PdP2S6 (Pmna)

This crystal was modelled from PdP2O6 (Pmna) by replacing O by S.

We optimised the atoms and lattice with plane-wave r2SCAN, keeping the symmetry. For comparison we relaxed it with the hybrid HSE06 and PBEsol.

Computing times, on virtual CPUs of a shared AMD EPYC server
Method | k-points | One run
r2SCAN | 2×4×4 | 82 s on 1 CPU
PBEsol | 2×4×4 | 38 s on 1 CPU
r2SCAN (second run) | 2×4×4 | 49 s on 1 CPU
r2SCANh | 1×3×3 | 46 s on 2 CPUs
HSE06 | 1×3×3 | 78 s on 1 CPU
One run is the wall time to compute the 18-atom cell from scratch, at fixed geometry with those k-points, plus any analysis of its bands, orbitals and charges, which differs between methods. Semilocal runs correct the energies, forces and stresses of r2SCANh and HSE06 for a coarse k-mesh, and a single run's time leaves them out.

The formation energy's elemental references include orthorhombic P and the S8 molecule. The HSE06 k-mesh is coarse, which can put its gap about 0.05 eV off.

Property | r2SCAN | HSE06 | PBEsol
Band gap (eV) | 1.42 | 2.16 | 1.24
Formation energy (eV/atom) | −0.267 | −0.253 | −0.217
Volume per atom (Å³) | 22.80 | 23.20 | 21.91
Mean static permittivity | 8.9 | n/a | 10.2
Harmonic-mean electron mass (m_e) | 1.276 | 1.162 | 1.306
Harmonic-mean hole mass (m_e) | 0.87 | 0.90 | 0.74

In r2SCAN the gap is indirect; the valence edge is mainly S p; the conduction edge is mainly S p and Pd d.

At 0 K, r2SCAN finds no imaginary vibration at the zone centre, though PBEsol finds it unstable against strain.

The crystal is orthorhombic (Pmna). Its primitive cell in fractional coordinates:
a, b, c = 14.887, 5.18, 5.322 Å; α, β, γ = 90°, 90°, 90°
S 0.25 0.2739 0.25
S 0.75 0.7261 0.75
S 0.25 0.7261 0.75
S 0.75 0.2739 0.25
S 0.1073 0.2441 0.7811
S 0.8927 0.7559 0.2189
S 0.3927 0.7559 0.2811
S 0.6073 0.2441 0.7189
S 0.1073 0.7559 0.2189
S 0.8927 0.2441 0.7811
S 0.3927 0.2441 0.7189
S 0.6073 0.7559 0.2811
P 0.1711 0.5 0
P 0.8289 0.5 0
P 0.3289 0.5 0.5
P 0.6711 0.5 0.5
Pd 0 0 0
Pd 0.5 0 0.5